Relaxed structures: ScHf2Fe9

In ScHf2Fe9, every Fe atom was replaced by Cr or Ru. Each began in the structure of ScHf2Fe9, and the atoms and the lattice relaxed within its symmetry.

ScHf2Fe9 (R-3m), spin-polarized, relaxed in r2SCAN (VASP):
{"group": "R-3m", "cell": {"a": 4.948, "c": 23.788}, "sites": [["Fe", "3b", 0, 0, 0.5], ["Fe", "6c", 0, 0, 0.3331], ["Fe", "18h", 0.0024, 0.5012, 0.9161], ["Hf", "6c", 0, 0, 0.1423], ["Sc", "3a", 0, 0, 0]]}

ScHf2Cr9 (R-3m), relaxed in PBEsol (Quantum ESPRESSO):
{"group": "R-3m", "cell": {"a": 4.985, "c": 23.144}, "sites": [["Cr", "3b", 0, 0, 0.5], ["Cr", "6c", 0, 0, 0.3328], ["Cr", "18h", 0.0021, 0.5011, 0.9181], ["Hf", "6c", 0, 0, 0.1437], ["Sc", "3a", 0, 0, 0]]}

ScHf2Ru9 (R-3m), unstable to distortion according to a learned potential, relaxed in PBEsol (Quantum ESPRESSO):
{"group": "R-3m", "cell": {"a": 5.047, "c": 25.697}, "sites": [["Hf", "6c", 0, 0, 0.1387], ["Ru", "3b", 0, 0, 0.5], ["Ru", "6c", 0, 0, 0.3374], ["Ru", "18h", 0.0071, 0.5035, 0.9157], ["Sc", "3a", 0, 0, 0]]}

ScHf2Ru9 (R-3m), held on the lattice of ScHf2Fe9, relaxed in r2SCAN (VASP):
{"group": "R-3m", "cell": {"a": 4.948, "c": 23.792}, "sites": [["Hf", "6c", 0, 0, 0.1397], ["Ru", "3b", 0, 0, 0.5], ["Ru", "6c", 0, 0, 0.3364], ["Ru", "18h", 0.0109, 0.5055, 0.9149], ["Sc", "3a", 0, 0, 0]]}

ScHf2Ru9 (R-3m), held on the lattice of ScHf2Fe9, relaxed in PBEsol (Quantum ESPRESSO):
{"group": "R-3m", "cell": {"a": 4.801, "c": 23.397}, "sites": [["Hf", "6c", 0, 0, 0.1401], ["Ru", "3b", 0, 0, 0.5], ["Ru", "6c", 0, 0, 0.3357], ["Ru", "18h", 0.009, 0.5045, 0.915], ["Sc", "3a", 0, 0, 0]]}
